Relaxed structures: LiO

In LiO, one Li atom in 16 (site 2 of 2) was replaced by Ni, Cu or Ge. All runs used one cell of 32 atoms, in which the atoms and the lattice relaxed.

LiO (P63/mmc), relaxed in LDA (Quantum ESPRESSO):
{"group": "P6_3/mmc", "cell": {"a": 3.063, "c": 7.425}, "sites": [["Li", "2a", 0, 0, 0], ["Li", "2d", "1/3", "2/3", 0.75], ["O", "4f", "1/3", "2/3", 0.1478]]}

LiO (P63/mmc), relaxed in HISS (our DFT code):
{"group": "P6_3/mmc", "cell": {"a": 3.104, "c": 7.574}, "sites": [["Li", "2a", 0, 0, 0], ["Li", "2c", "1/3", "2/3", 0.25], ["O", "4f", "1/3", "2/3", 0.6528]]}

Ni substituting for Li (site 2 of 2) in LiO (P63/mmc), 1 in 16, spin-polarized, relaxed in PBEsol (our DFT code):
32
Lattice="6.2288 0.022 -0.0292 -3.0953 5.3613 0 -0.0355 -0.0205 7.9236" pbc="T T T"
Li 1.602 2.712 0.03
O 4.736 0.947 0.755
O 1.59 0.937 1.174
O 0.059 3.589 1.174
O 3.116 3.586 1.204
Li 3.272 1.745 1.945
Li 1.599 4.641 1.945
Ni -0.405 1.553 2.005
Li -1.586 4.445 1.961
O 1.405 0.968 2.647
O -0.007 3.413 2.647
O 3.093 3.573 2.728
O 4.638 0.89 3.151
Li 1.575 2.696 3.899
Li 3.193 0.056 4.126
Li 4.592 2.607 4.064
Li 3.006 5.353 4.064
O 0.019 1.798 5.145
O 3.086 1.794 5.172
O -1.564 4.458 5.157
O 1.549 4.456 5.172
Li 1.542 0.91 5.924
Li 4.694 0.923 5.938
Li 0.012 3.561 5.924
Li 3.1 3.577 5.931
O 0.029 1.804 6.668
O 3.095 1.803 6.69
O -1.55 4.466 6.687
O 1.562 4.459 6.69
Li -0.045 0.014 7.792
Li 3.179 0.048 7.79
Li -1.558 2.635 7.792

Ni substituting for Li (site 2 of 2) in LiO (P63/mmc), 1 in 16, spin-polarized, relaxed in HSE06 (our DFT code):
32
Lattice="6.2177 0.0182 -0.0285 -3.0931 5.3574 0 -0.0342 -0.0198 7.9885" pbc="T T T"
Li 1.601 2.71 0.047
O 4.741 0.951 0.777
O 1.592 0.934 1.187
O 0.059 3.59 1.187
O 3.108 3.58 1.242
Ni -0.378 1.567 2.027
Li 3.249 1.736 1.958
Li -1.58 4.445 1.974
Li 1.582 4.624 1.958
O 1.417 0.953 2.656
O -0.013 3.43 2.656
O 3.081 3.564 2.744
O 4.657 0.903 3.168
Li 1.573 2.694 3.922
Li 4.572 2.604 4.116
Li 2.995 5.336 4.116
Li 3.193 0.057 4.158
O 0.013 1.793 5.211
O 3.079 1.788 5.228
O -1.57 4.451 5.217
O 1.541 4.451 5.228
Li 1.539 0.905 5.974
Li 4.681 0.916 5.985
Li 0.007 3.558 5.974
Li 3.085 3.567 5.982
O 0.026 1.801 6.707
O 3.093 1.795 6.72
O -1.558 4.457 6.721
O 1.555 4.459 6.72
Li -0.055 0.021 7.838
Li -1.555 2.62 7.838
Li 3.179 0.049 7.867

Ni substituting for Li (site 2 of 2) in LiO (P63/mmc), 1 in 16, spin-polarized, relaxed in HISS (our DFT code):
32
Lattice="6.2281 0.0399 -0.0457 -3.0795 5.3339 0 -0.0568 -0.0328 7.8805" pbc="T T T"
Li 1.608 2.706 0.017
O 4.744 0.961 0.81
O 1.649 0.934 1.149
O 0.093 3.628 1.149
O 3.152 3.598 1.212
Li 3.255 1.757 1.908
Li -1.534 4.448 1.93
Li 1.61 4.607 1.908
Ni -0.288 1.611 2.047
O 1.504 0.958 2.612
O 0.042 3.49 2.612
O 3.136 3.588 2.689
O 4.634 0.897 3.09
Li 1.603 2.703 3.87
Li 3.117 0.022 4.007
Li 4.542 2.63 4.043
Li 3.009 5.285 4.043
O -0.035 1.757 5.148
O 3.047 1.775 5.139
O -1.606 4.407 5.142
O 1.521 4.418 5.139
Li 1.511 0.886 5.889
Li 4.637 0.899 5.882
Li -0.017 3.532 5.889
Li 3.068 3.549 5.9
O -0.016 1.769 6.619
O 3.065 1.783 6.608
O -1.588 4.417 6.618
O 1.537 4.429 6.608
Li -0.073 -0.003 7.755
Li 3.144 0.037 7.806
Li -1.579 2.605 7.755

Cu substituting for Li (site 2 of 2) in LiO (P63/mmc), 1 in 16, spin-polarized, relaxed in PBEsol (our DFT code):
{"group": "Amm2", "cell": {"a": 8.303, "b": 5.878, "c": 11.268}, "sites": [["Cu", "2a", 0, 0, 0.909], ["Li", "2a", 0, 0, 0.3664], ["Li", "2b", 0.5, 0, 0.1627], ["Li", "2b", 0.5, 0, 0.6618], ["Li", "4c", 0.2616, 0, 0.4891], ["Li", "4c", 0.2846, 0, 0.986], ["Li", "4d", 0, 0.2452, 0.5722], ["Li", "4e", 0.5, 0.2456, 0.4085], ["Li", "8f", 0.2353, 0.2423, 0.7668], ["O", "4c", 0.0856, 0, 0.1874], ["O", "4c", 0.0869, 0, 0.6705], ["O", "4c", 0.41, 0, 0.32], ["O", "4c", 0.4108, 0, 0.821], ["O", "8f", 0.1473, 0.2324, 0.9237], ["O", "8f", 0.4108, 0.2491, 0.5706]]}

Cu substituting for Li (site 2 of 2) in LiO (P63/mmc), 1 in 16, spin-polarized, relaxed in r2SCAN (our DFT code) (doubtful):
{"group": "Amm2", "cell": {"a": 8.32, "b": 5.874, "c": 11.198}, "sites": [["Cu", "2b", 0.5, 0, 0.4065], ["Li", "2a", 0, 0, 0.1616], ["Li", "2a", 0, 0, 0.6629], ["Li", "2b", 0.5, 0, 0.8632], ["Li", "4c", 0.2161, 0, 0.4866], ["Li", "4c", 0.2393, 0, 0.9886], ["Li", "4d", 0, 0.2445, 0.9101], ["Li", "4e", 0.5, 0.245, 0.0707], ["Li", "8f", 0.2647, 0.243, 0.2644], ["O", "4c", 0.0888, 0, 0.3217], ["O", "4c", 0.0901, 0, 0.8206], ["O", "4c", 0.4127, 0, 0.1684], ["O", "4c", 0.4142, 0, 0.6846], ["O", "8f", 0.0896, 0.2492, 0.0718], ["O", "8f", 0.353, 0.2317, 0.4218]]}

Ge substituting for Li (site 2 of 2) in LiO (P63/mmc), 1 in 16, spin-polarized, relaxed in PBEsol (our DFT code):
{"group": "P-6m2", "cell": {"a": 6.058, "c": 8.358}, "sites": [["Ge", "1a", 0, 0, 0], ["Li", "1f", "2/3", "1/3", 0.5], ["Li", "2h", "1/3", "2/3", 0.2618], ["Li", "3j", 0.026, 0.513, 0], ["Li", "3k", 0.1687, 0.3375, 0.5], ["Li", "6n", 0.3264, 0.1632, 0.2652], ["O", "2g", 0, 0, 0.4118], ["O", "2i", "2/3", "1/3", 0.0856], ["O", "6n", 0.1505, 0.301, 0.1372], ["O", "6n", 0.5012, 0.0024, 0.4097]]}

Ge substituting for Li (site 2 of 2) in LiO (P63/mmc), 1 in 16, spin-polarized, relaxed in LDA (Quantum ESPRESSO):
{"group": "P-6m2", "cell": {"a": 5.946, "c": 8.196}, "sites": [["Ge", "1a", 0, 0, 0], ["Li", "1f", "2/3", "1/3", 0.5], ["Li", "2h", "1/3", "2/3", 0.2607], ["Li", "3j", 0.0274, 0.5137, 0], ["Li", "3k", 0.1688, 0.3375, 0.5], ["Li", "6n", 0.3295, 0.1647, 0.2656], ["O", "2g", 0, 0, 0.4101], ["O", "2i", "2/3", "1/3", 0.0874], ["O", "6n", 0.1519, 0.3039, 0.1385], ["O", "6n", 0.5013, 0.0026, 0.4082]]}

Ge substituting for Li (site 2 of 2) in LiO (P63/mmc), 1 in 16, spin-polarized, relaxed in r2SCAN (our DFT code):
{"group": "P-6m2", "cell": {"a": 6.102, "c": 8.149}, "sites": [["Ge", "1a", 0, 0, 0], ["Li", "1f", "2/3", "1/3", 0.5], ["Li", "2h", "1/3", "2/3", 0.2691], ["Li", "3j", 0.0066, 0.5033, 0], ["Li", "3k", 0.1657, 0.3314, 0.5], ["Li", "6n", 0.3389, 0.1695, 0.2643], ["O", "2g", 0, 0, 0.4072], ["O", "2i", "2/3", "1/3", 0.0943], ["O", "6n", 0.1509, 0.3018, 0.1318], ["O", "6n", 0.5007, 0.0014, 0.4065]]}

Ge substituting for Li (site 2 of 2) in LiO (P63/mmc), 1 in 16, spin-polarized, relaxed in HSE06 (our DFT code):
{"group": "P-6m2", "cell": {"a": 6.116, "c": 8.165}, "sites": [["Ge", "1a", 0, 0, 0], ["Li", "1f", "2/3", "1/3", 0.5], ["Li", "2h", "1/3", "2/3", 0.2726], ["Li", "3j", 0.0052, 0.5026, 0], ["Li", "3k", 0.1649, 0.3298, 0.5], ["Li", "6n", 0.3376, 0.1688, 0.265], ["O", "2g", 0, 0, 0.4089], ["O", "2i", "2/3", "1/3", 0.0923], ["O", "6n", 0.1504, 0.3008, 0.1296], ["O", "6n", 0.5005, 0.0009, 0.4084]]}

Ge substituting for Li (site 2 of 2) in LiO (P63/mmc), 1 in 16, spin-polarized, relaxed in HISS (our DFT code):
{"group": "P-6m2", "cell": {"a": 6.085, "c": 8.131}, "sites": [["Ge", "1a", 0, 0, 0], ["Li", "1f", "2/3", "1/3", 0.5], ["Li", "2h", "1/3", "2/3", 0.2719], ["Li", "3j", 0.0069, 0.5034, 0], ["Li", "3k", 0.1649, 0.3297, 0.5], ["Li", "6n", 0.3382, 0.1691, 0.2654], ["O", "2g", 0, 0, 0.4098], ["O", "2i", "2/3", "1/3", 0.0912], ["O", "6n", 0.1501, 0.3001, 0.1287], ["O", "6n", 0.5005, 0.0009, 0.4095]]}
